Relaxed structures: TaIrSi

A uniaxial stress strained TaIrSi along [111]. Positive strain is tensile. Indices refer to the conventional cell of the ordered crystal (F-43m). The atoms and the rest of the lattice relaxed, so that the only stress is the imposed one.

TaIrSi (F-43m), relaxed in BEEF-vdW (VASP):
{"group": "F-43m", "cell": {"a": 5.951}, "sites": [["Ir", "4c", 0.25, 0.25, 0.25], ["Si", "4b", 0, 0, 0.5], ["Ta", "4a", 0, 0, 0]]}

TaIrSi (F-43m), -1.5% uniaxial strain along [111], relaxed in r2SCAN (VASP):
{"group": "R3m", "cell": {"a": 4.205, "c": 10.102}, "sites": [["Ir", "3a", 0, 0, 0.7497], ["Si", "3a", 0, 0, 0.4989], ["Ta", "3a", 0, 0, 0.0015]]}

TaIrSi (F-43m), -1.5% uniaxial strain along [111], relaxed in PBEsol (Quantum ESPRESSO):
{"group": "R3m", "cell": {"a": 4.187, "c": 10.057}, "sites": [["Ir", "3a", 0, 0, 0.7497], ["Si", "3a", 0, 0, 0.4987], ["Ta", "3a", 0, 0, 0.0015]]}

TaIrSi (F-43m), -1.5% uniaxial strain along [111], relaxed in BEEF-vdW (VASP):
{"group": "R3m", "cell": {"a": 4.227, "c": 10.154}, "sites": [["Ir", "3a", 0, 0, 0.7497], ["Si", "3a", 0, 0, 0.4988], ["Ta", "3a", 0, 0, 0.0016]]}

TaIrSi (F-43m), -1.5% uniaxial strain along [111], relaxed in HSE06 (VASP):
{"group": "R3m", "cell": {"a": 4.19, "c": 10.066}, "sites": [["Ir", "3a", 0, 0, 0.2503], ["Si", "3a", 0, 0, 0.5011], ["Ta", "3a", 0, 0, 0.9986]]}

TaIrSi (F-43m), -3% uniaxial strain along [111], relaxed in r2SCAN (VASP):
{"group": "R3m", "cell": {"a": 4.224, "c": 9.949}, "sites": [["Ir", "3a", 0, 0, 0.2506], ["Si", "3a", 0, 0, 0.5024], ["Ta", "3a", 0, 0, 0.997]]}

TaIrSi (F-43m), -3% uniaxial strain along [111], relaxed in PBEsol (Quantum ESPRESSO):
{"group": "R3m", "cell": {"a": 4.206, "c": 9.904}, "sites": [["Ir", "3a", 0, 0, 0.7495], ["Si", "3a", 0, 0, 0.4973], ["Ta", "3a", 0, 0, 0.0032]]}

TaIrSi (F-43m), -3% uniaxial strain along [111], relaxed in BEEF-vdW (VASP):
{"group": "R3m", "cell": {"a": 4.246, "c": 9.999}, "sites": [["Ir", "3a", 0, 0, 0.2506], ["Si", "3a", 0, 0, 0.5027], ["Ta", "3a", 0, 0, 0.9968]]}

TaIrSi (F-43m), -3% uniaxial strain along [111], relaxed in HSE06 (VASP):
{"group": "R3m", "cell": {"a": 4.208, "c": 9.913}, "sites": [["Ir", "3a", 0, 0, 0.2506], ["Si", "3a", 0, 0, 0.5024], ["Ta", "3a", 0, 0, 0.997]]}

TaIrSi (F-43m), -4.5% uniaxial strain along [111], relaxed in r2SCAN (VASP):
{"group": "R3m", "cell": {"a": 4.243, "c": 9.795}, "sites": [["Ir", "3a", 0, 0, 0.2508], ["Si", "3a", 0, 0, 0.5039], ["Ta", "3a", 0, 0, 0.9952]]}

TaIrSi (F-43m), -4.5% uniaxial strain along [111], relaxed in PBEsol (Quantum ESPRESSO):
{"group": "R3m", "cell": {"a": 4.225, "c": 9.751}, "sites": [["Ir", "3a", 0, 0, 0.7492], ["Si", "3a", 0, 0, 0.4958], ["Ta", "3a", 0, 0, 0.005]]}

TaIrSi (F-43m), -4.5% uniaxial strain along [111], relaxed in BEEF-vdW (VASP):
{"group": "R3m", "cell": {"a": 4.265, "c": 9.844}, "sites": [["Ir", "3a", 0, 0, 0.7492], ["Si", "3a", 0, 0, 0.4958], ["Ta", "3a", 0, 0, 0.005]]}

TaIrSi (F-43m), -4.5% uniaxial strain along [111], relaxed in HSE06 (VASP):
{"group": "R3m", "cell": {"a": 4.227, "c": 9.76}, "sites": [["Ir", "3a", 0, 0, 0.7492], ["Si", "3a", 0, 0, 0.4961], ["Ta", "3a", 0, 0, 0.0047]]}

TaIrSi (F-43m), -4.5% uniaxial strain along [111], other dimensions held, relaxed in r2SCAN (VASP):
{"group": "R3m", "cell": {"a": 4.187, "c": 9.795}, "sites": [["Ir", "3a", 0, 0, 0.7493], ["Si", "3a", 0, 0, 0.4969], ["Ta", "3a", 0, 0, 0.0038]]}

TaIrSi (F-43m), -4.5% uniaxial strain along [111], other dimensions held, relaxed in PBEsol (Quantum ESPRESSO):
{"group": "R3m", "cell": {"a": 4.168, "c": 9.751}, "sites": [["Ir", "3a", 0, 0, 0.7494], ["Si", "3a", 0, 0, 0.4966], ["Ta", "3a", 0, 0, 0.004]]}

TaIrSi (F-43m), -4.5% uniaxial strain along [111], other dimensions held, relaxed in BEEF-vdW (VASP):
{"group": "R3m", "cell": {"a": 4.208, "c": 9.844}, "sites": [["Ir", "3a", 0, 0, 0.7493], ["Si", "3a", 0, 0, 0.4966], ["Ta", "3a", 0, 0, 0.004]]}

TaIrSi (F-43m), -4.5% uniaxial strain along [111], other dimensions held, relaxed in HSE06 (VASP):
{"group": "R3m", "cell": {"a": 4.172, "c": 9.76}, "sites": [["Ir", "3a", 0, 0, 0.7493], ["Si", "3a", 0, 0, 0.4969], ["Ta", "3a", 0, 0, 0.0038]]}
